Relaxed structures from a DFT study of GaN (P63mc) with Mg on 6.25% of the Ga sites (2.7×10²¹ cm⁻³); periodic array of neutral dopants, at the undoped r2SCAN lattice

They can include metastable forms, forms that only their symmetry keeps from distorting, and reference structures, such as a clean host or a free molecule. Many lattices were held, and may come from another functional.

A doped cell (Ga15MgN16), relaxed in r2SCAN on the undoped crystal's lattice:
{"group": "P3m1", "cell": {"a": 6.368, "c": 10.369}, "sites": [["Ga", "1a", 0, 0, 0.2511], ["Ga", "1a", 0, 0, 0.7496], ["Ga", "1b", "1/3", "2/3", 0.0006], ["Ga", "3d", 0.0018, 0.5009, 0.2494], ["Ga", "3d", 0.333, 0.1665, 0.0002], ["Ga", "3d", 0.3362, 0.1681, 0.5006], ["Ga", "3d", 0.5008, 0.0015, 0.7493], ["Mg", "1b", "1/3", "2/3", 0.4985], ["N", "1a", 0, 0, 0.0626], ["N", "1a", 0, 0, 0.5612], ["N", "1b", "1/3", "2/3", 0.3035], ["N", "1b", "1/3", "2/3", 0.8117], ["N", "3d", 0.3321, 0.166, 0.8127], ["N", "3d", 0.3338, 0.1669, 0.3116], ["N", "3d", 0.5006, 0.0012, 0.0604], ["N", "3d", 0.5053, 0.0106, 0.5646]]}
